Relaxed structures from a DFT study of interstitial F in GaN (P63mc)

They can include metastable forms, forms that only their symmetry keeps from distorting, and reference structures, such as a clean host or a free molecule. Many lattices were held, and may come from another functional.

A supercell with the defect (1 F, 36 Ga and 36 N atoms, charge -1), relaxed in r2SCAN:
73
Lattice="9.567 0 0 4.7835 8.2853 0 0 0 10.3854" pbc="T T T"
Ga 3.191 1.841 0.004
Ga 6.396 1.853 0.003
Ga 9.551 1.854 0.003
Ga 7.974 4.585 0.003
Ga 6.383 7.369 0.003
Ga 9.567 7.368 0.004
F 7.972 2.762 0.777
N 4.781 4.6 1.947
N 11.159 4.6 1.947
N 12.753 7.363 1.947
N 3.186 1.834 1.961
N 6.29 1.79 2.024
N 9.648 1.79 2.023
N 7.97 4.698 2.023
N 6.38 7.365 1.961
N 9.56 7.365 1.961
Ga 1.623 0.9 2.632
Ga 4.75 0.9 2.632
Ga 7.97 0.933 2.582
Ga 3.187 3.675 2.581
Ga 6.388 3.673 2.582
Ga 9.552 3.673 2.582
Ga 4.785 6.445 2.581
Ga 11.155 6.444 2.581
Ga 7.97 6.478 2.632
N 7.975 0.921 4.55
N 3.192 3.679 4.539
N 6.379 3.686 4.55
N 9.572 3.686 4.55
N 4.792 6.45 4.539
N 11.159 6.449 4.539
N 1.613 0.914 4.586
N 4.771 0.914 4.586
N 7.975 6.465 4.586
Ga 3.192 1.847 5.215
Ga 6.378 1.842 5.179
Ga 9.573 1.842 5.179
Ga 4.783 4.608 5.174
Ga 7.975 4.609 5.179
Ga 11.168 4.608 5.174
Ga 6.378 7.366 5.215
Ga 9.572 7.366 5.215
Ga 12.759 7.363 5.174
N 6.373 1.837 7.131
N 9.567 1.837 7.131
N 4.768 4.608 7.119
N 7.97 4.603 7.131
N 11.172 4.608 7.119
N 12.754 7.347 7.119
N 3.186 1.842 7.164
N 6.373 7.361 7.164
N 9.567 7.36 7.164
Ga 1.585 0.922 7.799
Ga 4.787 0.922 7.799
Ga 7.97 0.904 7.762
Ga 3.186 3.686 7.789
Ga 6.363 3.687 7.762
Ga 9.577 3.687 7.762
Ga 4.776 6.439 7.789
Ga 7.97 6.434 7.799
Ga 11.164 6.439 7.789
N 1.6 0.921 9.747
N 4.782 0.921 9.747
N 7.974 0.851 9.675
N 3.192 3.683 9.742
N 6.318 3.72 9.675
N 9.631 3.72 9.675
N 4.787 6.447 9.742
N 7.975 6.45 9.747
N 11.163 6.447 9.742
Ga 4.78 4.609 10.37
Ga 11.169 4.608 10.369
Ga 12.758 7.36 10.369

A supercell with the defect (1 F, 96 Ga and 96 N atoms, charge -1), relaxed in r2SCAN:
193
Lattice="12.756 0 0 6.378 11.047 0 0 0 15.5782" pbc="T T T"
Ga 3.186 1.84 0.003
Ga 6.382 1.84 0.002
Ga 9.584 1.851 0.006
Ga 12.739 1.851 0.007
Ga 4.784 4.602 0.001
Ga 11.162 4.583 0.007
Ga 6.38 7.366 0.001
Ga 9.571 7.362 0.003
Ga 12.754 7.362 0.003
Ga 15.945 7.366 0.001
Ga 7.972 10.131 0.003
Ga 11.162 10.127 0.002
Ga 14.352 10.131 0.002
F 11.162 2.762 0.784
N 7.971 4.603 1.95
N 14.351 4.603 1.95
N 17.539 10.125 1.95
N 3.203 1.838 1.96
N 6.362 1.838 1.96
N 9.475 1.788 2.026
N 12.847 1.787 2.027
N 4.783 4.602 1.959
N 11.161 4.709 2.027
N 6.377 7.364 1.959
N 9.561 7.378 1.961
N 12.761 7.378 1.96
N 15.944 7.364 1.959
N 7.982 10.114 1.96
N 11.161 10.126 1.962
N 14.34 10.114 1.96
Ga 1.636 0.896 2.632
Ga 4.783 0.921 2.599
Ga 7.93 0.896 2.631
Ga 11.161 0.936 2.584
Ga 3.184 3.679 2.591
Ga 6.382 3.679 2.592
Ga 9.58 3.674 2.584
Ga 12.742 3.674 2.584
Ga 4.783 6.444 2.592
Ga 7.976 6.441 2.591
Ga 14.345 6.441 2.591
Ga 11.161 6.492 2.632
Ga 6.377 9.211 2.591
Ga 9.566 9.205 2.599
Ga 12.756 9.205 2.599
Ga 15.945 9.211 2.591
N 1.615 0.91 4.587
N 4.784 0.92 4.559
N 7.954 0.91 4.587
N 11.162 0.92 4.557
N 3.19 3.681 4.553
N 6.378 3.681 4.553
N 9.566 3.684 4.557
N 12.759 3.684 4.557
N 4.784 6.445 4.55
N 7.975 6.446 4.553
N 14.35 6.446 4.553
N 11.162 6.467 4.587
N 6.38 9.207 4.553
N 9.569 9.207 4.559
N 12.756 9.207 4.559
N 15.944 9.207 4.553
Ga 3.196 1.843 5.203
Ga 6.372 1.843 5.203
Ga 9.563 1.84 5.18
Ga 12.761 1.84 5.18
Ga 4.784 4.604 5.186
Ga 7.975 4.602 5.187
Ga 11.162 4.608 5.18
Ga 14.349 4.603 5.188
Ga 6.379 7.366 5.186
Ga 9.564 7.37 5.203
Ga 12.761 7.37 5.203
Ga 15.946 7.366 5.186
Ga 7.976 10.121 5.204
Ga 11.162 10.127 5.197
Ga 14.349 10.121 5.203
Ga 17.54 10.13 5.187
N 9.564 1.839 7.144
N 12.757 1.84 7.144
N 4.783 4.604 7.144
N 7.969 4.604 7.146
N 11.161 4.604 7.144
N 14.352 4.604 7.147
N 6.376 7.363 7.144
N 15.945 7.363 7.144
N 17.539 10.123 7.146
N 3.192 1.842 7.158
N 6.373 1.842 7.157
N 9.563 7.367 7.158
N 12.758 7.367 7.158
N 7.973 10.122 7.158
N 11.161 10.126 7.156
N 14.349 10.122 7.157
Ga 1.593 0.92 7.785
Ga 4.783 0.919 7.798
Ga 7.972 0.92 7.785
Ga 11.16 0.921 7.779
Ga 3.19 3.683 7.787
Ga 6.375 3.683 7.786
Ga 9.567 3.682 7.779
Ga 12.755 3.682 7.779
Ga 4.783 6.444 7.784
Ga 7.969 6.444 7.787
Ga 11.161 6.443 7.785
Ga 14.352 6.444 7.787
Ga 6.377 9.203 7.787
Ga 9.567 9.206 7.798
Ga 12.755 9.205 7.798
Ga 15.945 9.203 7.786
N 1.598 0.92 9.74
N 7.971 0.92 9.74
N 11.162 0.919 9.733
N 3.194 3.682 9.739
N 6.375 3.682 9.739
N 9.565 3.684 9.733
N 12.759 3.684 9.733
N 4.784 6.445 9.74
N 7.972 6.449 9.739
N 11.162 6.447 9.74
N 14.352 6.448 9.739
N 6.382 9.204 9.739
N 15.943 9.204 9.739
N 4.784 0.92 9.751
N 9.569 9.207 9.751
N 12.755 9.207 9.751
Ga 3.188 1.842 10.387
Ga 6.38 1.842 10.387
Ga 9.567 1.842 10.375
Ga 12.757 1.842 10.376
Ga 4.784 4.604 10.385
Ga 7.969 4.606 10.373
Ga 11.162 4.604 10.376
Ga 14.355 4.606 10.373
Ga 6.378 7.365 10.385
Ga 9.568 7.364 10.387
Ga 12.756 7.364 10.387
Ga 15.946 7.365 10.385
Ga 7.972 10.128 10.387
Ga 11.162 10.127 10.394
Ga 14.352 10.128 10.387
Ga 17.54 10.122 10.373
N 3.188 1.841 12.34
N 6.377 1.841 12.34
N 9.564 1.839 12.321
N 12.757 1.84 12.321
N 4.783 4.603 12.338
N 7.957 4.611 12.315
N 11.161 4.604 12.321
N 14.365 4.611 12.316
N 6.376 7.363 12.338
N 9.566 7.364 12.34
N 12.755 7.364 12.34
N 15.945 7.363 12.338
N 7.972 10.126 12.34
N 11.161 10.126 12.346
N 14.35 10.126 12.34
N 17.539 10.108 12.315
Ga 1.588 0.923 12.986
Ga 4.783 0.922 12.987
Ga 7.978 0.923 12.986
Ga 11.161 0.905 12.959
Ga 3.188 3.683 12.981
Ga 6.378 3.683 12.981
Ga 9.553 3.689 12.96
Ga 12.768 3.689 12.96
Ga 4.783 6.444 12.983
Ga 7.971 6.442 12.981
Ga 11.161 6.436 12.986
Ga 14.351 6.442 12.981
Ga 6.376 9.205 12.981
Ga 9.565 9.204 12.987
Ga 12.757 9.204 12.987
Ga 15.946 9.205 12.981
N 11.162 0.845 14.872
N 1.6 0.918 14.936
N 4.784 0.92 14.94
N 7.967 0.918 14.936
N 3.203 3.682 14.935
N 6.365 3.682 14.935
N 9.501 3.721 14.872
N 12.822 3.721 14.873
N 4.784 6.445 14.939
N 7.968 6.456 14.936
N 11.162 6.45 14.936
N 14.357 6.457 14.936
N 6.386 9.196 14.935
N 9.568 9.206 14.941
N 12.756 9.206 14.94
N 15.938 9.195 14.935
Ga 7.961 4.61 15.563
Ga 14.363 4.61 15.563
Ga 17.54 10.113 15.563

A supercell with the defect (1 F, 36 Ga and 36 N atoms, charge -1), relaxed in HSE06 with r2SCAN's correction to the forces for the k-mesh:
73
Lattice="9.5511 0 0 4.7755 8.2715 0 0 0 10.3603" pbc="T T T"
Ga 3.186 1.837 0.003
Ga 9.537 1.85 0
Ga 6.386 1.85 0
Ga 7.961 4.579 0
Ga 6.372 7.356 0.003
Ga 9.551 7.356 0.003
F 7.959 2.757 0.777
N 4.773 4.593 1.944
N 11.14 4.593 1.944
N 12.732 7.35 1.944
N 3.181 1.83 1.958
N 6.281 1.787 2.02
N 9.632 1.788 2.02
N 7.957 4.689 2.02
N 6.369 7.353 1.957
N 9.544 7.353 1.958
Ga 1.619 0.9 2.623
Ga 4.743 0.9 2.624
Ga 7.957 0.931 2.575
Ga 3.181 3.669 2.574
Ga 6.377 3.667 2.575
Ga 9.536 3.667 2.575
Ga 4.777 6.434 2.574
Ga 11.136 6.434 2.574
Ga 7.957 6.465 2.624
N 7.962 0.919 4.541
N 3.186 3.673 4.53
N 6.368 3.68 4.541
N 9.556 3.68 4.541
N 4.783 6.438 4.53
N 11.141 6.438 4.53
N 1.61 0.912 4.575
N 4.763 0.912 4.575
N 7.962 6.454 4.575
Ga 3.186 1.843 5.201
Ga 6.366 1.838 5.165
Ga 9.556 1.838 5.165
Ga 4.774 4.599 5.161
Ga 7.961 4.601 5.165
Ga 11.149 4.6 5.161
Ga 6.367 7.353 5.201
Ga 9.556 7.353 5.201
Ga 12.737 7.35 5.161
N 3.181 1.839 7.147
N 6.362 1.834 7.114
N 9.551 1.834 7.114
N 4.76 4.6 7.104
N 7.957 4.596 7.114
N 11.153 4.6 7.104
N 6.362 7.348 7.147
N 9.551 7.348 7.147
N 12.732 7.335 7.104
Ga 7.957 0.903 7.742
Ga 6.353 3.681 7.742
Ga 9.561 3.681 7.742
Ga 1.583 0.92 7.779
Ga 4.779 0.92 7.779
Ga 3.181 3.68 7.769
Ga 4.768 6.429 7.769
Ga 7.957 6.424 7.779
Ga 11.145 6.429 7.769
N 7.962 0.85 9.652
N 1.598 0.919 9.724
N 4.774 0.919 9.724
N 3.186 3.677 9.719
N 6.308 3.714 9.652
N 9.616 3.714 9.652
N 4.779 6.436 9.719
N 7.962 6.44 9.724
N 11.144 6.436 9.719
Ga 4.772 4.601 10.343
Ga 11.15 4.601 10.343
Ga 12.737 7.349 10.343

A supercell with the defect (1 F, 36 Ga and 36 N atoms, charge -1), relaxed in PBEsol with r2SCAN's correction to the forces for the k-mesh:
73
Lattice="9.5416 0 0 4.7708 8.2633 0 0 0 10.3637" pbc="T T T"
Ga 3.183 1.836 0.005
Ga 6.376 1.847 0
Ga 9.531 1.846 0
Ga 7.954 4.579 0
Ga 6.367 7.349 0.004
Ga 9.542 7.35 0.005
F 7.951 2.754 0.792
N 4.768 4.588 1.943
N 11.128 4.588 1.942
N 12.719 7.343 1.943
N 3.177 1.828 1.956
N 6.272 1.784 2.018
N 9.625 1.783 2.018
N 7.948 4.688 2.018
N 6.363 7.345 1.956
N 9.534 7.345 1.956
Ga 1.62 0.897 2.628
Ga 4.736 0.897 2.628
Ga 7.948 0.931 2.575
Ga 3.178 3.666 2.575
Ga 6.372 3.663 2.575
Ga 9.525 3.662 2.575
Ga 4.772 6.427 2.575
Ga 11.125 6.427 2.575
Ga 7.949 6.462 2.629
N 7.954 0.918 4.539
N 3.184 3.669 4.529
N 6.362 3.676 4.539
N 9.547 3.676 4.539
N 4.779 6.432 4.529
N 11.13 6.433 4.529
N 1.609 0.911 4.577
N 4.758 0.911 4.577
N 7.954 6.448 4.577
Ga 3.183 1.842 5.205
Ga 6.361 1.837 5.167
Ga 9.547 1.837 5.167
Ga 4.77 4.595 5.163
Ga 7.954 4.597 5.167
Ga 11.138 4.596 5.163
Ga 6.361 7.346 5.206
Ga 9.547 7.346 5.206
Ga 12.725 7.343 5.163
N 3.178 1.837 7.149
N 6.356 1.832 7.115
N 9.541 1.832 7.115
N 4.754 4.596 7.104
N 7.948 4.591 7.115
N 11.142 4.595 7.104
N 6.355 7.34 7.149
N 9.542 7.34 7.149
N 12.719 7.327 7.104
Ga 7.948 0.902 7.745
Ga 6.346 3.677 7.745
Ga 9.551 3.677 7.745
Ga 1.581 0.919 7.782
Ga 4.774 0.919 7.782
Ga 3.177 3.676 7.774
Ga 4.763 6.422 7.774
Ga 7.949 6.418 7.782
Ga 11.134 6.422 7.774
N 1.599 0.917 9.725
N 4.768 0.918 9.725
N 7.954 0.852 9.655
N 3.184 3.673 9.722
N 6.304 3.71 9.655
N 9.604 3.709 9.655
N 4.775 6.43 9.722
N 7.955 6.436 9.725
N 11.133 6.43 9.722
Ga 4.768 4.596 10.348
Ga 11.139 4.596 10.348
Ga 12.725 7.342 10.348
